Relaxed structures: LaLuO3

In LaLuO3, every Lu atom was replaced by Al, Sc or Y. Each began in the structure of LaLuO3, and the atoms and the lattice relaxed within its symmetry.

LaLuO3 (P3m1), relaxed in r2SCAN (VASP):
{"group": "P3m1", "cell": {"a": 3.763, "c": 17.825}, "sites": [["La", "1a", 0, 0, 0.2587], ["La", "1c", "2/3", "1/3", 0.075], ["La", "1c", "2/3", "1/3", 0.7423], ["Lu", "1a", 0, 0, 0.5775], ["Lu", "1a", 0, 0, 0.9103], ["Lu", "1c", "2/3", "1/3", 0.4244], ["O", "1a", 0, 0, 0.1187], ["O", "1a", 0, 0, 0.4555], ["O", "1a", 0, 0, 0.786], ["O", "1b", "1/3", "2/3", 0.3494], ["O", "1b", "1/3", "2/3", 0.6581], ["O", "1b", "1/3", "2/3", 0.991], ["O", "1c", "2/3", "1/3", 0.2197], ["O", "1c", "2/3", "1/3", 0.5501], ["O", "1c", "2/3", "1/3", 0.8831]]}

LaAlO3 (P3m1), unstable to distortion according to a learned potential, relaxed in r2SCAN (VASP):
{"group": "P3m1", "cell": {"a": 3.572, "c": 17.169}, "sites": [["Al", "1a", 0, 0, 0.5658], ["Al", "1a", 0, 0, 0.8985], ["Al", "1c", "2/3", "1/3", 0.4379], ["La", "1a", 0, 0, 0.2697], ["La", "1c", "2/3", "1/3", 0.0649], ["La", "1c", "2/3", "1/3", 0.7335], ["O", "1a", 0, 0, 0.1207], ["O", "1a", 0, 0, 0.4616], ["O", "1a", 0, 0, 0.7896], ["O", "1b", "1/3", "2/3", 0.3715], ["O", "1b", "1/3", "2/3", 0.6477], ["O", "1b", "1/3", "2/3", 0.979], ["O", "1c", "2/3", "1/3", 0.2259], ["O", "1c", "2/3", "1/3", 0.5502], ["O", "1c", "2/3", "1/3", 0.8835]]}

LaAlO3 (P3m1), unstable to distortion according to a learned potential, relaxed in PBEsol (VASP):
{"group": "P3m1", "cell": {"a": 3.574, "c": 16.909}, "sites": [["Al", "1a", 0, 0, 0.5667], ["Al", "1a", 0, 0, 0.9005], ["Al", "1c", "2/3", "1/3", 0.4361], ["La", "1a", 0, 0, 0.2688], ["La", "1c", "2/3", "1/3", 0.0657], ["La", "1c", "2/3", "1/3", 0.7337], ["O", "1a", 0, 0, 0.1208], ["O", "1a", 0, 0, 0.4599], ["O", "1a", 0, 0, 0.7895], ["O", "1b", "1/3", "2/3", 0.3691], ["O", "1b", "1/3", "2/3", 0.6485], ["O", "1b", "1/3", "2/3", 0.9805], ["O", "1c", "2/3", "1/3", 0.2245], ["O", "1c", "2/3", "1/3", 0.5507], ["O", "1c", "2/3", "1/3", 0.8849]]}

LaScO3 (P3m1), unstable to distortion according to a learned potential, relaxed in r2SCAN (VASP):
{"group": "P3m1", "cell": {"a": 3.696, "c": 17.451}, "sites": [["La", "1a", 0, 0, 0.263], ["La", "1c", "2/3", "1/3", 0.0709], ["La", "1c", "2/3", "1/3", 0.7385], ["O", "1a", 0, 0, 0.1194], ["O", "1a", 0, 0, 0.4582], ["O", "1a", 0, 0, 0.7866], ["O", "1b", "1/3", "2/3", 0.3586], ["O", "1b", "1/3", "2/3", 0.6538], ["O", "1b", "1/3", "2/3", 0.9864], ["O", "1c", "2/3", "1/3", 0.2227], ["O", "1c", "2/3", "1/3", 0.5498], ["O", "1c", "2/3", "1/3", 0.8833], ["Sc", "1a", 0, 0, 0.5731], ["Sc", "1a", 0, 0, 0.9059], ["Sc", "1c", "2/3", "1/3", 0.4296]]}

LaScO3 (P3m1), unstable to distortion according to a learned potential, relaxed in PBEsol (VASP):
{"group": "P3m1", "cell": {"a": 3.679, "c": 17.196}, "sites": [["La", "1a", 0, 0, 0.263], ["La", "1c", "2/3", "1/3", 0.0709], ["La", "1c", "2/3", "1/3", 0.7384], ["O", "1a", 0, 0, 0.1197], ["O", "1a", 0, 0, 0.4576], ["O", "1a", 0, 0, 0.7866], ["O", "1b", "1/3", "2/3", 0.3582], ["O", "1b", "1/3", "2/3", 0.6541], ["O", "1b", "1/3", "2/3", 0.9869], ["O", "1c", "2/3", "1/3", 0.2221], ["O", "1c", "2/3", "1/3", 0.5502], ["O", "1c", "2/3", "1/3", 0.8837], ["Sc", "1a", 0, 0, 0.5733], ["Sc", "1a", 0, 0, 0.9062], ["Sc", "1c", "2/3", "1/3", 0.4292]]}

LaYO3 (P3m1), relaxed in r2SCAN (VASP):
{"group": "P3m1", "cell": {"a": 3.798, "c": 17.973}, "sites": [["La", "1a", 0, 0, 0.257], ["La", "1c", "2/3", "1/3", 0.0769], ["La", "1c", "2/3", "1/3", 0.7439], ["O", "1a", 0, 0, 0.1185], ["O", "1a", 0, 0, 0.4545], ["O", "1a", 0, 0, 0.7856], ["O", "1b", "1/3", "2/3", 0.3456], ["O", "1b", "1/3", "2/3", 0.6602], ["O", "1b", "1/3", "2/3", 0.9932], ["O", "1c", "2/3", "1/3", 0.2187], ["O", "1c", "2/3", "1/3", 0.5497], ["O", "1c", "2/3", "1/3", 0.883], ["Y", "1a", 0, 0, 0.5788], ["Y", "1a", 0, 0, 0.912], ["Y", "1c", "2/3", "1/3", 0.4224]]}

LaYO3 (P3m1), relaxed in PBEsol (VASP):
{"group": "P3m1", "cell": {"a": 3.777, "c": 17.738}, "sites": [["La", "1a", 0, 0, 0.257], ["La", "1c", "2/3", "1/3", 0.0768], ["La", "1c", "2/3", "1/3", 0.7437], ["O", "1a", 0, 0, 0.1188], ["O", "1a", 0, 0, 0.4542], ["O", "1a", 0, 0, 0.7856], ["O", "1b", "1/3", "2/3", 0.3452], ["O", "1b", "1/3", "2/3", 0.6605], ["O", "1b", "1/3", "2/3", 0.9936], ["O", "1c", "2/3", "1/3", 0.2183], ["O", "1c", "2/3", "1/3", 0.5499], ["O", "1c", "2/3", "1/3", 0.8831], ["Y", "1a", 0, 0, 0.5791], ["Y", "1a", 0, 0, 0.9122], ["Y", "1c", "2/3", "1/3", 0.422]]}

LaScO3 (P3m1), held on the lattice of LaLuO3, relaxed in r2SCAN (VASP):
{"group": "P3m1", "cell": {"a": 3.763, "c": 17.827}, "sites": [["La", "1a", 0, 0, 0.2619], ["La", "1c", "2/3", "1/3", 0.0705], ["La", "1c", "2/3", "1/3", 0.7389], ["O", "1a", 0, 0, 0.1183], ["O", "1a", 0, 0, 0.4596], ["O", "1a", 0, 0, 0.7864], ["O", "1b", "1/3", "2/3", 0.3598], ["O", "1b", "1/3", "2/3", 0.6555], ["O", "1b", "1/3", "2/3", 0.9872], ["O", "1c", "2/3", "1/3", 0.2248], ["O", "1c", "2/3", "1/3", 0.549], ["O", "1c", "2/3", "1/3", 0.8823], ["Sc", "1a", 0, 0, 0.5717], ["Sc", "1a", 0, 0, 0.9037], ["Sc", "1c", "2/3", "1/3", 0.4306]]}

LaScO3 (P3m1), held on the lattice of LaLuO3, relaxed in PBEsol (VASP):
{"group": "P3m1", "cell": {"a": 3.745, "c": 17.606}, "sites": [["La", "1a", 0, 0, 0.2615], ["La", "1c", "2/3", "1/3", 0.0707], ["La", "1c", "2/3", "1/3", 0.7389], ["O", "1a", 0, 0, 0.1187], ["O", "1a", 0, 0, 0.4589], ["O", "1a", 0, 0, 0.7865], ["O", "1b", "1/3", "2/3", 0.3592], ["O", "1b", "1/3", "2/3", 0.6559], ["O", "1b", "1/3", "2/3", 0.988], ["O", "1c", "2/3", "1/3", 0.224], ["O", "1c", "2/3", "1/3", 0.5491], ["O", "1c", "2/3", "1/3", 0.8827], ["Sc", "1a", 0, 0, 0.5717], ["Sc", "1a", 0, 0, 0.904], ["Sc", "1c", "2/3", "1/3", 0.4301]]}
